Monoclinic CsFeTe2 from first principles

CsFeTe2 was modelled from KFeTe2 (C2/c; itself made from KFeSe2 by substitution) by replacing K by Cs.

VASP relaxed the cell in PBE, with PBE PAW potentials (Fe, Te, Cs_sv), a 450 eV cutoff, Gaussian smearing of 0.02 eV. That geometry also served for the hybrid HSE06 (VASP) and MS2 (VASP). A copy was also relaxed with the machine-learned potential PET-OMat-S.

Computing times, on virtual CPUs of a shared server
Method | k-points | One run
PBE (VASP) | 4×4×5 | 5.1 min on 2 CPUs
MS2 (VASP) | 4×4×5 | 18 min on 2 CPUs
HSE06 (VASP) | 2×2×3 | 13 min on 4 CPUs
PET-OMat-S | n/a | under 1 s on 1 CPU
One run is the wall time to compute the 8-atom cell from scratch, at fixed geometry with those k-points, plus any analysis of its bands, orbitals and charges, which differs between methods.

The HSE06 k-mesh misses a band edge, which was reached by a step of 0.16 eV along the PBE bands. Spin-orbit coupling is left out of the properties listed below, though the crystal holds Te. Bulk CsFeTe2 was computed with one antiparallel order, which can lower its symmetry. At its relaxed geometry under PBE, the parallel order ends about 290 meV per magnetic atom higher, and no other order was tried.

The crystal is monoclinic, C2/c (No. 15), with a = 8.396 Å, b = 13.463 Å, c = 6.014 Å, β = 110.9°. Its sites are Cs 4e (0, 0.3618, 1/4); Fe 4e (0, 0.0007, 3/4); Te 8f (0.185, 0.1086, 0.093). Cs has 8 Te at 3.91 to 4.14 Å; Fe has 4 Te at 2.55 Å.

Property | Method and value
Band gap (eV) | PBE gives 0.33, HSE06 gives 1.52, MS2 gives 0.66
Formation energy (eV/atom) | PBE gives −0.522, PET-OMat-S gives −0.451
Volume per atom (Å³) | PBE gives 39.68, PET-OMat-S gives 39.27
Bulk modulus (GPa) | PET-OMat-S gives 10

In PBE the gap is indirect; the valence edge is mainly Te p and Fe d; the conduction edge is mainly Fe d.

At 0 K, PET-OMat-S finds no imaginary vibration in a supercell of 64 atoms.